Na6CdI8 (Fm-3m)

Na6CdI8 was built from Na6CdCl8 (Fm-3m) by replacing Cl by I.

How was it computed?
We optimised the atoms and lattice with plane-wave PBEsol in our DFT code, keeping the symmetry. We then ran the hybrid HSE06 (VASP) on the result. For comparison we relaxed it with the machine-learned potential PET-OMAD-S.

Computing times, on virtual CPUs of a shared Intel Xeon (Granite Rapids) server
Method | k-points | One run
PBEsol (our DFT code) | 4×4×4 | 72 s on 1 CPU
r2SCAN+D3(BJ) (our DFT code) | 4×4×4 | 63 s on 2 CPUs
HSE06 (VASP) | 2×2×2 | not given
PET-OMAD-S | n/a | under 1 s on 1 CPU
One run is the wall time to compute the 15-atom cell from scratch, at fixed geometry with those k-points, plus any analysis of its bands, orbitals and charges, which differs between methods.

Spin-orbit coupling is left out of the properties listed below, though the crystal holds I. The formation energy's elemental references include the I2 molecule.

Where are the atoms?
data_Na6CdI8
_symmetry_space_group_name_H-M 'Fm-3m'
_symmetry_Int_Tables_number 225
_cell_length_a 12.748
_cell_length_b 12.748
_cell_length_c 12.748
_cell_angle_alpha 90
_cell_angle_beta 90
_cell_angle_gamma 90
loop_
_atom_site_label
_atom_site_fract_x
_atom_site_fract_y
_atom_site_fract_z
Na1 0 0.25 0.25
I1 0 0 0.2353
I2 0.25 0.25 0.25
Cd1 0 0 0

Na has 6 I at 3.19 Å; Cd has 6 I at 3.00 Å.

What is known of its stability?
At 0 K, PBEsol finds no imaginary vibration at the zone centre.

What does the calculation predict?
Band gap (eV): PBEsol gives 2.57, HSE06 gives 3.65
Formation energy (eV/atom): PBEsol gives −1.287, PET-OMAD-S gives −1.242
Volume per atom (Å³): PBEsol gives 34.53, PET-OMAD-S gives 34.77
Mean static permittivity: PBEsol gives 7.3
Bulk modulus (GPa): PBEsol gives 14, PET-OMAD-S gives 12
Harmonic-mean electron mass (m_e): PBEsol gives 0.411

In PBEsol the gap is direct; the valence edge is mainly I p; the conduction edge is mainly Cd s and I p.